Crystal record: Li2VNbO6 (Fm-3m)

Li2VNbO6 was built from Li2TaNbO6 (Fm-3m; itself made from K2TaNbO6 by substitution) by replacing Ta by V.

The geometry is from r2SCAN (VASP, 520 eV cutoff) under symmetry constraints. Single-point runs followed with the hybrid HSE03 (VASP) and LDA+U (GPAW; U = 3.25 eV on V 3d). Values from PBEsol (VASP) follow a separate relaxation.

Computing times, on virtual CPUs of a shared Intel Xeon server
Method | k-points | One run
r2SCAN (VASP) | 6×6×6 | not given
PBEsol (VASP) | 6×6×6 | not given
LDA+U (GPAW) | 6×6×6 | 1.7 min on 2 CPUs
revTPSS (VASP) | 6×6×6 | not given
HSE03 (VASP) | 3×3×3 | not given
One run is the wall time to compute the 10-atom cell from scratch, at fixed geometry with those k-points, plus any analysis of its bands, orbitals and charges, which differs between methods.

A machine-learned potential finds that this structure, once disturbed, distorts and gains at least 167 meV per atom.

data_Li2VNbO6
_symmetry_space_group_name_H-M 'Fm-3m'
_symmetry_Int_Tables_number 225
_cell_length_a 7.62
_cell_length_b 7.62
_cell_length_c 7.62
_cell_angle_alpha 90
_cell_angle_beta 90
_cell_angle_gamma 90
loop_
_atom_site_label
_atom_site_fract_x
_atom_site_fract_y
_atom_site_fract_z
Li1 0.25 0.25 0.25
O1 0 0 0.257
Nb1 0 0 0
V1 0 0 0.5

Nb has 6 O at 1.96 Å; V has 6 O at 1.85 Å.

Property | Method and value
Band gap (eV) | r2SCAN gives 0.88, HSE03 gives 1.48, PBEsol gives 0.56, LDA+U gives 0.75
Formation energy (eV/atom) | r2SCAN gives −2.491, PBEsol gives −2.350
Volume per atom (Å³) | r2SCAN gives 11.06, PBEsol gives 11.01

In r2SCAN the gap is direct; the valence edge is mainly O p; the conduction edge is mainly V d and Nb d.

At 0 K, PBEsol finds a vibration that is very soft or unstable.